Monoclinic Mo4S3Se4Te from first principles

The starting structure is that of Mo2S3Te (P3m1), with half of the S replaced by Se and half of the Te replaced by Se in one ordered arrangement.

We optimised the atoms and lattice with plane-wave PBE+D3(BJ) in VASP, keeping the symmetry. We then ran the hybrid HSE06@PBE (GPAW) on the result. For comparison we relaxed it with the machine-learned potential PET-OMAD-S+D3(BJ).

Computing times, on virtual CPUs of a shared server
Method | k-points | One run
PBE+D3(BJ) (VASP) | 4×7×2 | not given
HSE06@PBE (GPAW) | 2×4×1 | 77 s on 2 CPUs
PET-OMAD-S+D3(BJ) | n/a | under 1 s on 1 CPU
One run is the wall time to compute the 12-atom cell from scratch, at fixed geometry with those k-points, plus any analysis of its bands, orbitals and charges, which differs between methods.

Spin-orbit coupling is left out of the properties listed below, though the crystal holds Te. The formation energy's elemental references include the S8 molecule.

The crystal is monoclinic (Pm). Its primitive cell in POSCAR format:
Mo4S3Se4Te
1.0
0 -0.0632 5.6265
3.255 0 0
0 12.6246 0
S Se Mo Te
3 4 4 1
Direct
0.1752 0.5 0.8682
0.3315 0 0.3807
0.8289 0.5 0.383
0.1704 0.5 0.6129
0.6775 0 0.8818
0.6689 0 0.6153
0.8246 0.5 0.1273
0.3367 0 0.7486
0.1577 0.5 0.263
0.8425 0.5 0.7481
0.6637 0 0.262
0.3225 0 0.109

Band gap (eV): PBE+D3(BJ) gives 0.54, HSE06@PBE gives 1.00
Formation energy (eV/atom): PBE+D3(BJ) gives −0.737, PET-OMAD-S+D3(BJ) gives −0.782
Volume per atom (Å³): PBE+D3(BJ) gives 19.27, PET-OMAD-S+D3(BJ) gives 18.23
Bulk modulus (GPa): PET-OMAD-S+D3(BJ) gives 75
Harmonic-mean hole mass (m_e): PBE+D3(BJ) gives 0.93

In PBE+D3(BJ) the gap is indirect; the valence edge is mainly Mo d; the conduction edge is mainly Mo d. The tight-binding model GFN1-xTB disagrees on the bulk modulus, giving 52 GPa.

At 0 K, PET-OMAD-S+D3(BJ) finds no imaginary vibration in a supercell of 24 atoms.